RuCoCu2 (Pmm2)

The starting structure is that of Co (P6_3/mmc), with 1/2 of the Co replaced by Cu and 1/4 of the Co replaced by Ru in one ordered arrangement.

Method
The geometry is from PBEsol (Quantum ESPRESSO, 45 Ry cutoff) under symmetry constraints. Single-point runs followed with MS2 (VASP). Values from the machine-learned potential SevenNet-0 and LDA (VASP) follow a separate relaxation.

Computing times, on virtual CPUs of a shared Intel Xeon server
Method | k-points | One run
PBEsol (Quantum ESPRESSO) | 15×9×8 | 1.9 min on 8 CPUs
LDA (VASP) | 15×9×8 | not given
MS2 (VASP) | 15×9×8 | not given
SevenNet-0 | n/a | under 1 s on 1 CPU
One run is the wall time to compute the 4-atom cell from scratch, at fixed geometry with those k-points, plus any analysis of its bands, orbitals and charges, which differs between methods.

The Fermi velocity is from interpolated bands, which at times puts it 10 to 20% too low. The density of states is a broadened average over interpolated bands, and can be 20% or more from the value at the Fermi level itself. Bulk RuCoCu2 was computed with parallel spins. At its relaxed geometry under PBEsol, one antiparallel start ends about 120 meV per magnetic atom higher, and no other order was tried.

Structure
The crystal is orthorhombic (Pmm2). Its primitive cell in POSCAR format:
RuCoCu2
1.0
2.4649 0 0
0 4.2119 0
0 0 4.5482
Co Cu Ru
1 2 1
Direct
0 0 0.6437
0.5 0.5 0.8537
0.5 0 0.1441
0 0.5 0.3585

Properties
Property | PBEsol | SevenNet-0 | MS2 | LDA
Formation energy (eV/atom) | 0.281 | 0.220 | n/a | 0.282
Spin moment per atom (μB) | 0.52 | n/a | 0.58 | 0.37
Volume per atom (Å³) | 11.80 | 12.39 | n/a | 11.46
Bulk modulus (GPa) | n/a | 178 | n/a | n/a
Density of states at E_F (states/eV per atom) | 0.98 | n/a | 0.71 | 1.10
Mean Fermi velocity (10⁵ m/s) | 2.7 | n/a | 3.3 | 2.4

It has no band gap in PBEsol, and the states at the Fermi level are mainly Co d and Ru d.

Stability
At 0 K, SevenNet-0 finds no imaginary vibration in a supercell of 64 atoms. In PBEsol it is unstable against its elements.